Relaxed structures: SrTiGa4

In SrTiGa4, every Sr atom was replaced by Ca, Ba or La. Each began in the structure of SrTiGa4, and the atoms and the lattice relaxed within its symmetry.

LaTiGa4 (P6/mmm), held on the lattice of SrTiGa4, relaxed in PBEsol (GPAW) (doubtful):
{"group": "P6/mmm", "cell": {"a": 4.167, "c": 8.074}, "sites": [["Ga", "4h", "1/3", "2/3", 0.2122], ["La", "1b", 0, 0, 0.5], ["Ti", "1a", 0, 0, 0]]}
